Relaxed structures: NiSnO2Cl2

Sheets with different numbers of (001) layers were taken from layered NiSnO2Cl2, stacked as in the bulk. Indices refer to the conventional cell of the ordered crystal (Pmm2). Each sheet stands free in vacuum, and its atoms and in-plane lattice relaxed.

A sheet of NiSnO2Cl2 (Pmm2), 1 layer, spin-polarized, relaxed in rev-vdW-DF2 (VASP):
6
Lattice="4.0189 0 0 0 3.3935 0 0 0 18.2482" pbc="T T F"
Cl 0 1.697 6.505
Ni 0 0 8.015
O 2.009 0 8.63
O 0 1.697 9.505
Sn 2.009 1.697 9.838
Cl 2.009 0 11.771

A sheet of NiSnO2Cl2 (Pmm2), 2 layers, spin-polarized, relaxed in rev-vdW-DF2 (VASP):
12
Lattice="4.0182 0 0 0 3.3933 0 0 0 25.845" pbc="T T F"
Cl 0 1.697 6.454
Ni 0 0 7.969
O 2.009 0 8.583
O 0 1.697 9.434
Sn 2.009 1.697 9.81
Cl 2.009 0 11.704
Cl 0 1.697 14.146
Ni 0 0 15.677
O 2.009 0 16.272
O 0 1.697 17.141
Sn 2.009 1.697 17.491
Cl 2.009 0 19.426
